Relaxed structures: Ga3AlN2AsP

Biaxial strain was applied to Ga3AlN2AsP in the (010) plane. Positive strain is tensile. Indices refer to the conventional cell of the ordered crystal (Cm). The atoms and the rest of the lattice relaxed, so that the only stress is the imposed one.

Ga3AlN2AsP (Cm), -1.5% biaxial strain in the (010) plane, relaxed in LDA (VASP):
{"group": "Cm", "cell": {"a": 6.944, "b": 7.093, "c": 4.886, "beta": 90.07}, "sites": [["Al", "2a", 0.0037, 0, 0.9314], ["As", "2a", 0.2554, 0.5, 0.2517], ["Ga", "2a", 0.4958, 0, 0.9539], ["Ga", "4b", 0.25, 0.2461, 0.5484], ["N", "4b", 0.0002, 0.2463, 0.7572], ["P", "2a", 0.2448, 0, 0.2519]]}

Ga3AlN2AsP (Cm), -0.75% biaxial strain in the (010) plane, relaxed in LDA (VASP):
{"group": "Cm", "cell": {"a": 6.997, "b": 7.058, "c": 4.923, "beta": 90.07}, "sites": [["Al", "2a", 0.0037, 0, 0.9332], ["As", "2a", 0.2553, 0.5, 0.2503], ["Ga", "2a", 0.4958, 0, 0.9555], ["Ga", "4b", 0.25, 0.2462, 0.5486], ["N", "4b", 0.0001, 0.2463, 0.7564], ["P", "2a", 0.2449, 0, 0.2509]]}

Ga3AlN2AsP (Cm), +0.75% biaxial strain in the (010) plane, relaxed in LDA (VASP):
{"group": "Cm", "cell": {"a": 7.103, "b": 6.975, "c": 4.998, "beta": 90.07}, "sites": [["Al", "2a", 0.0039, 0, 0.9368], ["As", "2a", 0.255, 0.5, 0.2469], ["Ga", "2a", 0.4958, 0, 0.9584], ["Ga", "4b", 0.2499, 0.2463, 0.55], ["N", "4b", 0, 0.2464, 0.755], ["P", "2a", 0.2454, 0, 0.248]]}

Ga3AlN2AsP (Cm), +1.5% biaxial strain in the (010) plane, relaxed in LDA (VASP):
{"group": "Cm", "cell": {"a": 7.155, "b": 6.935, "c": 5.035, "beta": 90.07}, "sites": [["Al", "2a", 0.004, 0, 0.9378], ["As", "2a", 0.255, 0.5, 0.2456], ["Ga", "2a", 0.4958, 0, 0.9593], ["Ga", "4b", 0.2499, 0.2462, 0.5509], ["N", "4b", 0.4999, 0.2535, 0.7544], ["P", "2a", 0.2455, 0, 0.2467]]}

Ga3AlN2AsP (Cm), +1.5% biaxial strain in the (010) plane, other dimensions held, relaxed in LDA (VASP):
{"group": "Cm", "cell": {"a": 7.155, "b": 7.018, "c": 5.035, "beta": 90.07}, "sites": [["Al", "2a", 0.0038, 0, 0.9373], ["As", "2a", 0.2549, 0.5, 0.2469], ["Ga", "2a", 0.4959, 0, 0.959], ["Ga", "4b", 0.2499, 0.2463, 0.5494], ["N", "4b", 0, 0.2461, 0.7551], ["P", "2a", 0.2455, 0, 0.2479]]}
